Relaxed structures: C11H8BrN3O

Hydrostatic pressure was applied to C11H8BrN3O. The atoms and the lattice relaxed at each pressure.

C11H8BrN3O (P-1), relaxed in HSE06+D3 (VASP):
{"group": "P-1", "cell": {"a": 5.872, "b": 7.458, "c": 13.305, "alpha": 100.37, "beta": 96.63, "gamma": 111.73}, "sites": [["Br", "2i", 0.209, 0.2558, 0.6124], ["C", "2i", 0.0968, 0.7285, 0.7029], ["C", "2i", 0.1173, 0.1913, 0.8098], ["C", "2i", 0.1825, 0.1889, 0.9125], ["C", "2i", 0.3005, 0.7399, 0.8799], ["C", "2i", 0.3021, 0.252, 0.7523], ["C", "2i", 0.3114, 0.7718, 0.5725], ["C", "2i", 0.3126, 0.7534, 0.7697], ["C", "2i", 0.3831, 0.6911, 0.0995], ["C", "2i", 0.4322, 0.2465, 0.9587], ["C", "2i", 0.4489, 0.6884, 0.2026], ["C", "2i", 0.4722, 0.2014, 0.3606], ["H", "2i", 0.0389, 0.1462, 0.9581], ["H", "2i", 0.0752, 0.297, 0.2685], ["H", "2i", 0.0774, 0.8552, 0.2248], ["H", "2i", 0.1886, 0.6404, 0.0643], ["H", "2i", 0.2978, 0.1729, 0.3878], ["H", "2i", 0.3036, 0.6367, 0.2465], ["H", "2i", 0.3132, 0.7786, 0.4919], ["H", "2i", 0.3411, 0.2222, 0.1024], ["N", "2i", 0.0959, 0.7372, 0.6041], ["N", "2i", 0.4718, 0.211, 0.262], ["N", "2i", 0.4831, 0.2419, 0.0632], ["O", "2i", 0.1051, 0.7148, 0.9114]]}

C11H8BrN3O (P-1), relaxed in rVV10 (our DFT code):
{"group": "P-1", "cell": {"a": 5.81, "b": 7.233, "c": 13.273, "alpha": 100.82, "beta": 96.6, "gamma": 111.23}, "sites": [["Br", "2i", 0.2053, 0.2563, 0.6055], ["C", "2i", 0.0916, 0.7279, 0.7001], ["C", "2i", 0.1131, 0.1905, 0.8061], ["C", "2i", 0.1781, 0.1875, 0.9098], ["C", "2i", 0.2974, 0.7392, 0.8789], ["C", "2i", 0.3018, 0.252, 0.7484], ["C", "2i", 0.3106, 0.7529, 0.7679], ["C", "2i", 0.3109, 0.772, 0.5684], ["C", "2i", 0.3799, 0.6916, 0.1018], ["C", "2i", 0.4315, 0.2454, 0.9568], ["C", "2i", 0.4457, 0.6882, 0.2059], ["C", "2i", 0.4698, 0.2008, 0.3638], ["H", "2i", 0.0323, 0.1442, 0.9557], ["H", "2i", 0.0834, 0.2978, 0.2714], ["H", "2i", 0.0839, 0.8561, 0.2293], ["H", "2i", 0.183, 0.6402, 0.0659], ["H", "2i", 0.2927, 0.1721, 0.3912], ["H", "2i", 0.2981, 0.6357, 0.2501], ["H", "2i", 0.3131, 0.7784, 0.487], ["H", "2i", 0.3355, 0.2207, 0.1016], ["N", "2i", 0.0908, 0.737, 0.6], ["N", "2i", 0.4688, 0.2102, 0.2638], ["N", "2i", 0.4817, 0.241, 0.0626], ["O", "2i", 0.0979, 0.7131, 0.9108]]}

C11H8BrN3O (P-1), relaxed in r2SCAN+D3(BJ) (our DFT code):
{"group": "P-1", "cell": {"a": 5.811, "b": 7.236, "c": 13.269, "alpha": 101.08, "beta": 97.09, "gamma": 111.03}, "sites": [["Br", "2i", 0.4021, 0.3536, 0.6087], ["C", "2i", 0.1096, 0.8398, 0.6389], ["C", "2i", 0.243, 0.4848, 0.7959], ["C", "2i", 0.2602, 0.7995, 0.5711], ["C", "2i", 0.27, 0.2781, 0.0898], ["C", "2i", 0.2805, 0.592, 0.8995], ["C", "2i", 0.3077, 0.3843, 0.1929], ["C", "2i", 0.3925, 0.0274, 0.2986], ["C", "2i", 0.4191, 0.8606, 0.1206], ["C", "2i", 0.4483, 0.4981, 0.7501], ["C", "2i", 0.4574, 0.0153, 0.7692], ["C", "2i", 0.4748, 0.2878, 0.0428], ["H", "2i", 0.0532, 0.3893, 0.7524], ["H", "2i", 0.0801, 0.1896, 0.0445], ["H", "2i", 0.0931, 0.2153, 0.3879], ["H", "2i", 0.1207, 0.5774, 0.9355], ["H", "2i", 0.1473, 0.3737, 0.2283], ["H", "2i", 0.1777, 0.7125, 0.4901], ["H", "2i", 0.1908, 0.974, 0.2705], ["H", "2i", 0.2369, 0.1191, 0.8994], ["N", "2i", 0.208, 0.9483, 0.7381], ["N", "2i", 0.4199, 0.1778, 0.9378], ["N", "2i", 0.4907, 0.135, 0.3979], ["O", "2i", 0.1906, 0.8031, 0.0896]]}

C11H8BrN3O (P-1), at 1 GPa, relaxed in HSE06+D3 (VASP):
{"group": "P-1", "cell": {"a": 5.743, "b": 7.175, "c": 13.149, "alpha": 101.11, "beta": 96.48, "gamma": 111.57}, "sites": [["Br", "2i", 0.2113, 0.2551, 0.6079], ["C", "2i", 0.0887, 0.7229, 0.699], ["C", "2i", 0.1145, 0.1891, 0.8065], ["C", "2i", 0.1784, 0.1861, 0.9103], ["C", "2i", 0.2976, 0.7394, 0.8783], ["C", "2i", 0.3047, 0.2507, 0.749], ["C", "2i", 0.3088, 0.7696, 0.5675], ["C", "2i", 0.3099, 0.7517, 0.7669], ["C", "2i", 0.3774, 0.6923, 0.1003], ["C", "2i", 0.4325, 0.2446, 0.9578], ["C", "2i", 0.442, 0.6891, 0.2046], ["C", "2i", 0.4696, 0.1995, 0.3644], ["H", "2i", 0.0307, 0.1423, 0.9558], ["H", "2i", 0.0836, 0.8582, 0.2292], ["H", "2i", 0.0875, 0.3047, 0.2724], ["H", "2i", 0.1795, 0.6404, 0.064], ["H", "2i", 0.2909, 0.168, 0.3915], ["H", "2i", 0.2923, 0.6365, 0.2484], ["H", "2i", 0.3106, 0.7761, 0.4859], ["H", "2i", 0.3359, 0.2213, 0.1028], ["N", "2i", 0.088, 0.7313, 0.5991], ["N", "2i", 0.4692, 0.2089, 0.2646], ["N", "2i", 0.4819, 0.2404, 0.0636], ["O", "2i", 0.0973, 0.7136, 0.9098]]}

C11H8BrN3O (P-1), at 1 GPa, relaxed in rVV10 (our DFT code):
{"group": "P-1", "cell": {"a": 5.724, "b": 7.013, "c": 13.16, "alpha": 100.94, "beta": 96.34, "gamma": 111.68}, "sites": [["Br", "2i", 0.208, 0.256, 0.6041], ["C", "2i", 0.0862, 0.7233, 0.6964], ["C", "2i", 0.1116, 0.1895, 0.8057], ["C", "2i", 0.1752, 0.186, 0.9101], ["C", "2i", 0.2956, 0.7388, 0.8766], ["C", "2i", 0.3045, 0.2511, 0.7477], ["C", "2i", 0.3093, 0.752, 0.7649], ["C", "2i", 0.3104, 0.7714, 0.5639], ["C", "2i", 0.3752, 0.6929, 0.1014], ["C", "2i", 0.4319, 0.2441, 0.9575], ["C", "2i", 0.4399, 0.6892, 0.2064], ["C", "2i", 0.4662, 0.1966, 0.3676], ["H", "2i", 0.0263, 0.1424, 0.9563], ["H", "2i", 0.088, 0.8575, 0.23], ["H", "2i", 0.0921, 0.3046, 0.2748], ["H", "2i", 0.1757, 0.6409, 0.0651], ["H", "2i", 0.2852, 0.1634, 0.3948], ["H", "2i", 0.2888, 0.6365, 0.2509], ["H", "2i", 0.3127, 0.7776, 0.4817], ["H", "2i", 0.3316, 0.2202, 0.1034], ["N", "2i", 0.0859, 0.7321, 0.5956], ["N", "2i", 0.4658, 0.2068, 0.2668], ["N", "2i", 0.4807, 0.24, 0.0642], ["O", "2i", 0.0926, 0.7122, 0.9088]]}

C11H8BrN3O (P-1), at 1 GPa, relaxed in r2SCAN+D3(BJ) (our DFT code):
{"group": "P-1", "cell": {"a": 5.707, "b": 7.004, "c": 13.057, "alpha": 99.87, "beta": 97.31, "gamma": 111.26}, "sites": [["Br", "2i", 0.3956, 0.3517, 0.6057], ["C", "2i", 0.1037, 0.8347, 0.6355], ["C", "2i", 0.2347, 0.484, 0.7947], ["C", "2i", 0.2581, 0.7982, 0.5668], ["C", "2i", 0.268, 0.2772, 0.0911], ["C", "2i", 0.2745, 0.5922, 0.8992], ["C", "2i", 0.3081, 0.3846, 0.195], ["C", "2i", 0.3889, 0.0251, 0.3017], ["C", "2i", 0.4183, 0.8616, 0.122], ["C", "2i", 0.4428, 0.4971, 0.748], ["C", "2i", 0.4569, 0.0146, 0.7668], ["C", "2i", 0.4757, 0.2869, 0.0431], ["H", "2i", 0.0409, 0.3878, 0.7512], ["H", "2i", 0.0744, 0.1876, 0.0458], ["H", "2i", 0.1029, 0.2237, 0.3913], ["H", "2i", 0.1126, 0.5773, 0.936], ["H", "2i", 0.1456, 0.374, 0.2312], ["H", "2i", 0.175, 0.7111, 0.485], ["H", "2i", 0.1835, 0.9699, 0.2733], ["H", "2i", 0.2318, 0.1185, 0.8987], ["N", "2i", 0.203, 0.9438, 0.7357], ["N", "2i", 0.4182, 0.1762, 0.9372], ["N", "2i", 0.4881, 0.1326, 0.402], ["O", "2i", 0.1857, 0.804, 0.0908]]}

C11H8BrN3O (P-1), at 2 GPa, relaxed in HSE06+D3 (VASP):
{"group": "P-1", "cell": {"a": 5.665, "b": 6.988, "c": 13.02, "alpha": 100.24, "beta": 97.25, "gamma": 111.69}, "sites": [["Br", "2i", 0.3928, 0.3495, 0.6054], ["C", "2i", 0.0997, 0.83, 0.6333], ["C", "2i", 0.232, 0.4832, 0.794], ["C", "2i", 0.2559, 0.7945, 0.5647], ["C", "2i", 0.2659, 0.2763, 0.0909], ["C", "2i", 0.2735, 0.5918, 0.8991], ["C", "2i", 0.3076, 0.3844, 0.1952], ["C", "2i", 0.3882, 0.024, 0.3029], ["C", "2i", 0.4196, 0.8621, 0.1226], ["C", "2i", 0.441, 0.4961, 0.7471], ["C", "2i", 0.4557, 0.0138, 0.7654], ["C", "2i", 0.4745, 0.2866, 0.0427], ["H", "2i", 0.0357, 0.3863, 0.7501], ["H", "2i", 0.07, 0.1863, 0.0453], ["H", "2i", 0.1089, 0.2309, 0.3939], ["H", "2i", 0.1103, 0.5764, 0.936], ["H", "2i", 0.1437, 0.3734, 0.2314], ["H", "2i", 0.172, 0.7056, 0.4825], ["H", "2i", 0.1806, 0.9664, 0.2741], ["H", "2i", 0.2285, 0.118, 0.8969], ["N", "2i", 0.1999, 0.9406, 0.7337], ["N", "2i", 0.4162, 0.1756, 0.9362], ["N", "2i", 0.4883, 0.133, 0.4035], ["O", "2i", 0.1847, 0.8048, 0.0909]]}

C11H8BrN3O (P-1), at 2 GPa, relaxed in rVV10 (our DFT code):
{"group": "P-1", "cell": {"a": 5.655, "b": 6.871, "c": 13.054, "alpha": 99.73, "beta": 97.43, "gamma": 111.79}, "sites": [["Br", "2i", 0.3909, 0.346, 0.6023], ["C", "2i", 0.0956, 0.8251, 0.631], ["C", "2i", 0.2277, 0.4816, 0.793], ["C", "2i", 0.2532, 0.791, 0.562], ["C", "2i", 0.2641, 0.276, 0.0911], ["C", "2i", 0.27, 0.5913, 0.8985], ["C", "2i", 0.3068, 0.3851, 0.1959], ["C", "2i", 0.3867, 0.0255, 0.3048], ["C", "2i", 0.4185, 0.8629, 0.1238], ["C", "2i", 0.439, 0.4948, 0.7464], ["C", "2i", 0.4557, 0.0123, 0.7639], ["C", "2i", 0.4749, 0.2865, 0.0429], ["H", "2i", 0.0295, 0.3843, 0.7487], ["H", "2i", 0.0664, 0.1853, 0.0451], ["H", "2i", 0.1056, 0.5759, 0.9355], ["H", "2i", 0.1151, 0.2376, 0.3961], ["H", "2i", 0.1417, 0.374, 0.2322], ["H", "2i", 0.1685, 0.7025, 0.4794], ["H", "2i", 0.1772, 0.9678, 0.2759], ["H", "2i", 0.2248, 0.1172, 0.8965], ["N", "2i", 0.1963, 0.937, 0.7323], ["N", "2i", 0.4153, 0.1751, 0.9357], ["N", "2i", 0.4875, 0.1354, 0.4062], ["O", "2i", 0.1808, 0.8047, 0.0915]]}

C11H8BrN3O (P-1), at 2 GPa, relaxed in r2SCAN+D3(BJ) (our DFT code):
{"group": "P-1", "cell": {"a": 5.635, "b": 6.85, "c": 12.93, "alpha": 99.17, "beta": 97.51, "gamma": 111.35}, "sites": [["Br", "2i", 0.3912, 0.3491, 0.6038], ["C", "2i", 0.0989, 0.8296, 0.6335], ["C", "2i", 0.2291, 0.4823, 0.7939], ["C", "2i", 0.2558, 0.7951, 0.5643], ["C", "2i", 0.2663, 0.2769, 0.092], ["C", "2i", 0.2708, 0.5917, 0.899], ["C", "2i", 0.3083, 0.3857, 0.1964], ["C", "2i", 0.387, 0.0247, 0.3035], ["C", "2i", 0.4183, 0.8625, 0.1228], ["C", "2i", 0.4391, 0.4953, 0.7467], ["C", "2i", 0.4561, 0.0134, 0.7654], ["C", "2i", 0.4759, 0.2866, 0.0433], ["H", "2i", 0.0325, 0.3854, 0.7503], ["H", "2i", 0.0701, 0.1861, 0.0467], ["H", "2i", 0.1074, 0.5766, 0.9363], ["H", "2i", 0.1105, 0.2314, 0.3932], ["H", "2i", 0.1444, 0.3751, 0.233], ["H", "2i", 0.1721, 0.7073, 0.4819], ["H", "2i", 0.1789, 0.968, 0.2749], ["H", "2i", 0.2276, 0.118, 0.8982], ["N", "2i", 0.199, 0.94, 0.7342], ["N", "2i", 0.4165, 0.1751, 0.9369], ["N", "2i", 0.487, 0.1327, 0.4043], ["O", "2i", 0.1827, 0.8048, 0.0914]]}

C11H8BrN3O (P-1), at 3 GPa, relaxed in HSE06+D3 (VASP):
{"group": "P-1", "cell": {"a": 5.606, "b": 6.851, "c": 12.903, "alpha": 99.6, "beta": 97.33, "gamma": 111.88}, "sites": [["Br", "2i", 0.3896, 0.3474, 0.6036], ["C", "2i", 0.0965, 0.826, 0.6316], ["C", "2i", 0.2275, 0.4822, 0.7932], ["C", "2i", 0.255, 0.7923, 0.5626], ["C", "2i", 0.2643, 0.2768, 0.0916], ["C", "2i", 0.2705, 0.5917, 0.8988], ["C", "2i", 0.3075, 0.3858, 0.1964], ["C", "2i", 0.3859, 0.024, 0.3042], ["C", "2i", 0.4195, 0.8631, 0.1231], ["C", "2i", 0.4382, 0.4946, 0.7459], ["C", "2i", 0.4555, 0.0127, 0.7644], ["C", "2i", 0.4746, 0.2865, 0.0429], ["H", "2i", 0.0288, 0.3855, 0.749], ["H", "2i", 0.0662, 0.1864, 0.0458], ["H", "2i", 0.106, 0.5768, 0.9361], ["H", "2i", 0.1145, 0.2369, 0.3956], ["H", "2i", 0.1423, 0.3752, 0.233], ["H", "2i", 0.1709, 0.703, 0.4799], ["H", "2i", 0.1763, 0.9657, 0.2751], ["H", "2i", 0.2252, 0.1176, 0.8966], ["N", "2i", 0.1971, 0.9377, 0.7325], ["N", "2i", 0.4148, 0.1747, 0.9359], ["N", "2i", 0.4864, 0.1332, 0.4053], ["O", "2i", 0.1822, 0.8057, 0.0912]]}

C11H8BrN3O (P-1), at 3 GPa, relaxed in rVV10 (our DFT code):
{"group": "P-1", "cell": {"a": 5.601, "b": 6.757, "c": 12.966, "alpha": 99.21, "beta": 97.58, "gamma": 111.85}, "sites": [["Br", "2i", 0.3881, 0.3448, 0.6013], ["C", "2i", 0.0922, 0.822, 0.6295], ["C", "2i", 0.224, 0.4811, 0.7926], ["C", "2i", 0.2517, 0.7897, 0.5601], ["C", "2i", 0.2624, 0.2753, 0.0915], ["C", "2i", 0.2677, 0.5915, 0.8985], ["C", "2i", 0.3065, 0.3853, 0.1967], ["C", "2i", 0.385, 0.0245, 0.3061], ["C", "2i", 0.4186, 0.8632, 0.1246], ["C", "2i", 0.4366, 0.4941, 0.7456], ["C", "2i", 0.4552, 0.0122, 0.7629], ["C", "2i", 0.4746, 0.286, 0.0429], ["H", "2i", 0.0237, 0.3836, 0.7481], ["H", "2i", 0.0628, 0.1838, 0.0457], ["H", "2i", 0.1023, 0.576, 0.9359], ["H", "2i", 0.1205, 0.2427, 0.3975], ["H", "2i", 0.1406, 0.3741, 0.2334], ["H", "2i", 0.1667, 0.7008, 0.4771], ["H", "2i", 0.1737, 0.9659, 0.277], ["H", "2i", 0.2215, 0.1173, 0.8959], ["N", "2i", 0.1935, 0.9349, 0.7311], ["N", "2i", 0.4137, 0.1745, 0.9353], ["N", "2i", 0.4865, 0.1346, 0.4078], ["O", "2i", 0.1788, 0.8053, 0.0919]]}

C11H8BrN3O (P-1), at 3 GPa, relaxed in r2SCAN+D3(BJ) (our DFT code):
{"group": "P-1", "cell": {"a": 5.579, "b": 6.734, "c": 12.84, "alpha": 98.7, "beta": 97.63, "gamma": 111.49}, "sites": [["Br", "2i", 0.3877, 0.3464, 0.6026], ["C", "2i", 0.0948, 0.8245, 0.6318], ["C", "2i", 0.2248, 0.4809, 0.7935], ["C", "2i", 0.2539, 0.7919, 0.5622], ["C", "2i", 0.2647, 0.2767, 0.0923], ["C", "2i", 0.268, 0.5913, 0.899], ["C", "2i", 0.3082, 0.3867, 0.1971], ["C", "2i", 0.3855, 0.0249, 0.3048], ["C", "2i", 0.4185, 0.8634, 0.1236], ["C", "2i", 0.4363, 0.4935, 0.7459], ["C", "2i", 0.4554, 0.012, 0.7643], ["C", "2i", 0.4758, 0.2864, 0.0433], ["H", "2i", 0.0259, 0.3836, 0.7497], ["H", "2i", 0.0664, 0.185, 0.0471], ["H", "2i", 0.1035, 0.5764, 0.9367], ["H", "2i", 0.1168, 0.2389, 0.3948], ["H", "2i", 0.1433, 0.3762, 0.2341], ["H", "2i", 0.1698, 0.7037, 0.4795], ["H", "2i", 0.1754, 0.9673, 0.276], ["H", "2i", 0.224, 0.1175, 0.8976], ["N", "2i", 0.1957, 0.9362, 0.7329], ["N", "2i", 0.4149, 0.1741, 0.9363], ["N", "2i", 0.4862, 0.1335, 0.4062], ["O", "2i", 0.1806, 0.8057, 0.0919]]}

C11H8BrN3O (P-1), at 4 GPa, relaxed in HSE06+D3 (VASP):
{"group": "P-1", "cell": {"a": 5.551, "b": 6.741, "c": 12.811, "alpha": 99.13, "beta": 97.46, "gamma": 111.86}, "sites": [["Br", "2i", 0.3855, 0.3438, 0.6024], ["C", "2i", 0.0933, 0.821, 0.6304], ["C", "2i", 0.2231, 0.4799, 0.7929], ["C", "2i", 0.2539, 0.7892, 0.561], ["C", "2i", 0.2635, 0.2774, 0.0923], ["C", "2i", 0.2676, 0.591, 0.8988], ["C", "2i", 0.3082, 0.3881, 0.1974], ["C", "2i", 0.3842, 0.0248, 0.3052], ["C", "2i", 0.4195, 0.8646, 0.1235], ["C", "2i", 0.4349, 0.4916, 0.7451], ["C", "2i", 0.455, 0.0107, 0.7637], ["C", "2i", 0.4749, 0.2865, 0.0432], ["H", "2i", 0.0224, 0.3826, 0.7489], ["H", "2i", 0.0634, 0.1858, 0.0468], ["H", "2i", 0.1023, 0.5765, 0.9366], ["H", "2i", 0.1196, 0.244, 0.3967], ["H", "2i", 0.1422, 0.3779, 0.2344], ["H", "2i", 0.1697, 0.7001, 0.4779], ["H", "2i", 0.1726, 0.9657, 0.276], ["H", "2i", 0.2221, 0.1166, 0.8965], ["N", "2i", 0.1944, 0.9334, 0.7318], ["N", "2i", 0.4135, 0.1734, 0.9359], ["N", "2i", 0.4851, 0.1342, 0.4068], ["O", "2i", 0.1801, 0.8073, 0.0914]]}

C11H8BrN3O (P-1), at 4 GPa, relaxed in rVV10 (our DFT code):
{"group": "P-1", "cell": {"a": 5.552, "b": 6.67, "c": 12.871, "alpha": 98.67, "beta": 97.63, "gamma": 111.82}, "sites": [["Br", "2i", 0.3822, 0.3416, 0.5999], ["C", "2i", 0.0914, 0.8178, 0.6293], ["C", "2i", 0.2187, 0.4788, 0.7923], ["C", "2i", 0.253, 0.7877, 0.5596], ["C", "2i", 0.2629, 0.2766, 0.093], ["C", "2i", 0.2642, 0.5903, 0.8985], ["C", "2i", 0.3089, 0.3879, 0.1983], ["C", "2i", 0.3818, 0.0241, 0.3064], ["C", "2i", 0.4179, 0.8642, 0.1244], ["C", "2i", 0.4319, 0.4913, 0.7445], ["C", "2i", 0.4562, 0.0113, 0.7628], ["C", "2i", 0.4759, 0.2868, 0.0435], ["H", "2i", 0.0166, 0.3812, 0.7482], ["H", "2i", 0.0616, 0.1839, 0.0477], ["H", "2i", 0.0983, 0.5754, 0.9365], ["H", "2i", 0.1231, 0.2495, 0.3974], ["H", "2i", 0.1425, 0.3772, 0.2357], ["H", "2i", 0.1681, 0.6987, 0.4763], ["H", "2i", 0.1688, 0.9648, 0.2772], ["H", "2i", 0.2197, 0.1179, 0.8964], ["N", "2i", 0.1925, 0.9317, 0.7311], ["N", "2i", 0.4134, 0.1742, 0.9356], ["N", "2i", 0.4831, 0.1342, 0.4084], ["O", "2i", 0.1764, 0.8073, 0.0916]]}

C11H8BrN3O (P-1), at 4 GPa, relaxed in r2SCAN+D3(BJ) (our DFT code):
{"group": "P-1", "cell": {"a": 5.534, "b": 6.645, "c": 12.744, "alpha": 98.18, "beta": 97.66, "gamma": 111.64}, "sites": [["Br", "2i", 0.3831, 0.3438, 0.6012], ["C", "2i", 0.0932, 0.8204, 0.6311], ["C", "2i", 0.2199, 0.4789, 0.793], ["C", "2i", 0.2542, 0.7899, 0.5611], ["C", "2i", 0.2646, 0.2778, 0.0933], ["C", "2i", 0.2648, 0.5905, 0.8989], ["C", "2i", 0.3097, 0.3891, 0.1983], ["C", "2i", 0.3828, 0.0248, 0.3054], ["C", "2i", 0.4179, 0.8645, 0.1236], ["C", "2i", 0.4324, 0.491, 0.7448], ["C", "2i", 0.456, 0.0109, 0.7639], ["C", "2i", 0.4767, 0.2869, 0.0437], ["H", "2i", 0.0192, 0.3816, 0.7494], ["H", "2i", 0.0644, 0.1851, 0.0484], ["H", "2i", 0.0996, 0.576, 0.9371], ["H", "2i", 0.1202, 0.2452, 0.3953], ["H", "2i", 0.1441, 0.3791, 0.2358], ["H", "2i", 0.1701, 0.7015, 0.478], ["H", "2i", 0.171, 0.9665, 0.2765], ["H", "2i", 0.222, 0.1177, 0.8977], ["N", "2i", 0.1942, 0.9331, 0.7326], ["N", "2i", 0.4143, 0.1736, 0.9365], ["N", "2i", 0.4837, 0.1333, 0.4072], ["O", "2i", 0.1783, 0.8074, 0.0916]]}
